Relaxed structures: Ca2FeO3Cl

Sheets with different numbers of (001) layers were taken from layered Ca2FeO3Cl, stacked as in the bulk. Each sheet stands free in vacuum, and its atoms and in-plane lattice relaxed.

Ca2FeO3Cl (P4/nmm), spin-polarized, relaxed in PBE+D3(BJ) (VASP):
{"group": "P4/nmm", "origin": 2, "cell": {"a": 3.805, "c": 13.659}, "sites": [["Ca", "2c", 0.25, 0.25, 0.0948], ["Ca", "2c", 0.25, 0.25, 0.3413], ["Cl", "2c", 0.25, 0.25, 0.575], ["Fe", "2c", 0.25, 0.25, 0.7913], ["O", "2c", 0.25, 0.25, 0.9314], ["O", "4f", 0.25, 0.75, 0.2313]]}

A sheet of Ca2FeO3Cl (P4/nmm), 1 layer, spin-polarized, relaxed in PBE+D3(BJ) (VASP):
14
Lattice="3.7791 0 0 0 3.7791 0 0 0 24.807" pbc="T T F"
Cl 0 1.89 6.482
Ca 1.89 0 7.722
O 0 0 9.22
O 1.89 1.89 9.22
Fe 0 1.89 9.532
Ca 1.89 0 11.114
O 0 1.89 11.456
O 1.89 0 13.351
Ca 0 1.89 13.693
Fe 1.89 0 15.275
O 0 0 15.587
O 1.89 1.89 15.587
Ca 0 1.89 17.085
Cl 1.89 0 18.325

A sheet of Ca2FeO3Cl (P4/nmm), 2 layers, spin-polarized, relaxed in PBE+D3(BJ) (VASP):
28
Lattice="3.791 0 0 0 3.791 0 0 0 39.1189" pbc="T T F"
Cl 0 1.896 6.786
Ca 1.896 0 8.023
O 0 0 9.518
O 1.896 1.896 9.518
Fe 0 1.896 9.826
Ca 1.896 0 11.4
O 0 1.896 11.748
O 1.896 0 13.633
Ca 0 1.896 13.985
Fe 1.896 0 15.552
O 0 0 15.863
O 1.896 1.896 15.863
Ca 0 1.896 17.369
Cl 1.896 0 18.521
Cl 0 1.896 20.598
Ca 1.896 0 21.75
O 0 0 23.256
O 1.896 1.896 23.256
Fe 0 1.896 23.567
Ca 1.896 0 25.134
O 0 1.896 25.486
O 1.896 0 27.371
Ca 0 1.896 27.719
Fe 1.896 0 29.293
O 0 0 29.601
O 1.896 1.896 29.601
Ca 0 1.896 31.096
Cl 1.896 0 32.333
